Relaxed structures: Sn3GeO8

In Sn3GeO8, every Sn atom was replaced by Si, Ti or Hf. Each began in the structure of Sn3GeO8, and the atoms and the lattice relaxed within its symmetry.

Sn3GeO8 (Pmmm), relaxed in r2SCAN (our DFT code):
{"group": "Pmmm", "cell": {"a": 3.126, "b": 6.587, "c": 6.654}, "sites": [["Ge", "1d", 0.5, 0, 0.5], ["O", "2o", 0.5, 0.1947, 0], ["O", "2p", 0.5, 0.2927, 0.5], ["O", "2q", 0, 0, 0.3178], ["O", "2r", 0, 0.5, 0.1959], ["Sn", "1a", 0, 0, 0], ["Sn", "1f", 0.5, 0.5, 0], ["Sn", "1g", 0, 0.5, 0.5]]}

Sn3GeO8 (Pmmm), relaxed in MS1 (VASP):
{"group": "Pmmm", "cell": {"a": 3.141, "b": 6.627, "c": 6.692}, "sites": [["Ge", "1d", 0.5, 0, 0.5], ["O", "2o", 0.5, 0.1947, 0], ["O", "2p", 0.5, 0.2936, 0.5], ["O", "2q", 0, 0, 0.3176], ["O", "2r", 0, 0.5, 0.1957], ["Sn", "1a", 0, 0, 0], ["Sn", "1f", 0.5, 0.5, 0], ["Sn", "1g", 0, 0.5, 0.5]]}

Si3GeO8 (Pmmm), relaxed in r2SCAN (our DFT code):
{"group": "Pmmm", "cell": {"a": 2.719, "b": 5.989, "c": 6.018}, "sites": [["Ge", "1f", 0.5, 0.5, 0], ["O", "2m", 0, 0.2957, 0], ["O", "2n", 0, 0.1927, 0.5], ["O", "2s", 0.5, 0, 0.1935], ["O", "2t", 0.5, 0.5, 0.3135], ["Si", "1a", 0, 0, 0], ["Si", "1d", 0.5, 0, 0.5], ["Si", "1g", 0, 0.5, 0.5]]}

Si3GeO8 (Pmmm), relaxed in MS1 (VASP):
{"group": "Pmmm", "cell": {"a": 2.723, "b": 6.006, "c": 6.036}, "sites": [["Ge", "1f", 0.5, 0.5, 0], ["O", "2m", 0, 0.2971, 0], ["O", "2n", 0, 0.1921, 0.5], ["O", "2s", 0.5, 0, 0.1928], ["O", "2t", 0.5, 0.5, 0.314], ["Si", "1a", 0, 0, 0], ["Si", "1d", 0.5, 0, 0.5], ["Si", "1g", 0, 0.5, 0.5]]}

Ti3GeO8 (Pmmm), relaxed in r2SCAN (our DFT code):
{"group": "Pmmm", "cell": {"a": 2.924, "b": 6.444, "c": 6.464}, "sites": [["Ge", "1d", 0.5, 0, 0.5], ["O", "2o", 0.5, 0.1951, 0], ["O", "2p", 0.5, 0.2998, 0.5], ["O", "2q", 0, 0, 0.3102], ["O", "2r", 0, 0.5, 0.1958], ["Ti", "1a", 0, 0, 0], ["Ti", "1f", 0.5, 0.5, 0], ["Ti", "1g", 0, 0.5, 0.5]]}

Ti3GeO8 (Pmmm), relaxed in MS1 (VASP):
{"group": "Pmmm", "cell": {"a": 2.943, "b": 6.476, "c": 6.489}, "sites": [["Ge", "1d", 0.5, 0, 0.5], ["O", "2o", 0.5, 0.195, 0], ["O", "2p", 0.5, 0.2999, 0.5], ["O", "2q", 0, 0, 0.3106], ["O", "2r", 0, 0.5, 0.1957], ["Ti", "1a", 0, 0, 0], ["Ti", "1f", 0.5, 0.5, 0], ["Ti", "1g", 0, 0.5, 0.5]]}

Hf3GeO8 (Pmmm), relaxed in MS1 (VASP):
{"group": "Pmmm", "cell": {"a": 3.137, "b": 6.676, "c": 6.754}, "sites": [["Ge", "1d", 0.5, 0, 0.5], ["Hf", "1a", 0, 0, 0], ["Hf", "1f", 0.5, 0.5, 0], ["Hf", "1g", 0, 0.5, 0.5], ["O", "2o", 0.5, 0.1946, 0], ["O", "2p", 0.5, 0.2932, 0.5], ["O", "2q", 0, 0, 0.3161], ["O", "2r", 0, 0.5, 0.1962]]}

Ti3GeO8 (Pmmm), held on the lattice of Sn3GeO8, relaxed in r2SCAN (our DFT code):
{"group": "Pmmm", "cell": {"a": 3.126, "b": 6.587, "c": 6.654}, "sites": [["Ge", "1d", 0.5, 0, 0.5], ["O", "2o", 0.5, 0.1914, 0], ["O", "2p", 0.5, 0.3043, 0.5], ["O", "2q", 0, 0, 0.3121], ["O", "2r", 0, 0.5, 0.192], ["Ti", "1a", 0, 0, 0], ["Ti", "1f", 0.5, 0.5, 0], ["Ti", "1g", 0, 0.5, 0.5]]}

Ti3GeO8 (Pmmm), held on the lattice of Sn3GeO8, relaxed in PBEsol (our DFT code):
{"group": "Pmmm", "cell": {"a": 3.138, "b": 6.605, "c": 6.669}, "sites": [["Ge", "1d", 0.5, 0, 0.5], ["O", "2o", 0.5, 0.1908, 0], ["O", "2p", 0.5, 0.3064, 0.5], ["O", "2q", 0, 0, 0.3111], ["O", "2r", 0, 0.5, 0.1913], ["Ti", "1a", 0, 0, 0], ["Ti", "1f", 0.5, 0.5, 0], ["Ti", "1g", 0, 0.5, 0.5]]}

Ti3GeO8 (Pmmm), held on the lattice of Sn3GeO8, relaxed in MS1 (VASP):
{"group": "Pmmm", "cell": {"a": 3.141, "b": 6.627, "c": 6.692}, "sites": [["Ge", "1d", 0.5, 0, 0.5], ["O", "2o", 0.5, 0.1912, 0], ["O", "2p", 0.5, 0.305, 0.5], ["O", "2q", 0, 0, 0.312], ["O", "2r", 0, 0.5, 0.1917], ["Ti", "1a", 0, 0, 0], ["Ti", "1f", 0.5, 0.5, 0], ["Ti", "1g", 0, 0.5, 0.5]]}
